Crystal record: RbK2P (P4/mmm)

This crystal was built from RbK2P (Fm-3m) by rearranging the P and Rb atoms into a pattern of space group P4/mmm.

We optimised the atoms and lattice with plane-wave r2SCAN in our DFT code, keeping the symmetry. We then ran the hybrid HSE06 (our DFT code) on the result. For comparison we relaxed it with PBEsol (our DFT code).

Computing times, on virtual CPUs of a shared Intel Xeon server
Method | k-points | One run
r2SCAN (our DFT code) | 4×4×4 | 3 min on 1 CPU
r2SCAN (VASP) | 4×4×4 | not given
PBEsol (our DFT code) | 4×4×4 | 86 s on 1 CPU
r2SCAN+SOC (our DFT code) | 4×4×4 | 1.8 min on 4 CPUs
HSE06 (our DFT code) | 4×4×4 | 88 s on 8 CPUs
One run is the wall time to compute the 16-atom cell from scratch, at fixed geometry with those k-points, plus any analysis of its bands, orbitals and charges, which differs between methods.

A machine-learned potential finds that this structure, once disturbed, distorts and gains at least 178 meV per atom. The formation energy's elemental references include orthorhombic P. HSE06 tends to make a metal's bands too wide and its moments too large, so a GGA is often nearer to measurement. The density of states is a broadened average over interpolated bands, and can be 20% or more from the value at the Fermi level itself.

The crystal is tetragonal (P4/mmm). Its primitive cell in extended XYZ format, in Å:
16
Lattice="0 -8.6999 0 -8.6999 0 0 0 0 -7.6525" pbc="T T T"
P -4.35 -4.35 -3.826
P 0 -4.35 0
P -4.35 0 0
P 0 0 0
Rb 0 0 -3.826
Rb -4.35 0 -3.826
Rb 0 -4.35 -3.826
Rb -4.35 -4.35 0
K -6.597 -6.597 -6.091
K -2.103 -6.597 -1.561
K -6.597 -2.103 -1.561
K -2.103 -2.103 -6.091
K -2.103 -2.103 -1.561
K -6.597 -2.103 -6.091
K -2.103 -6.597 -6.091
K -6.597 -6.597 -1.561

Method | Formation energy (eV/atom) | Volume per atom (Å³) | Density of states within 0.4 eV of E_F (states/eV per atom)
r2SCAN | −0.065 | 36.20 | 0.38
HSE06 | n/a | n/a | 0.33
PBEsol | 0.028 | 35.38 | 0.41

It has no band gap in r2SCAN, and the states at the Fermi level are mainly P p. It has none in HSE06 either.

At 0 K, PBEsol finds it unstable, with imaginary vibration at the zone centre (down to 50i cm⁻¹). In r2SCAN another ordering, of space group Fm-3m, lies 249 meV/atom lower.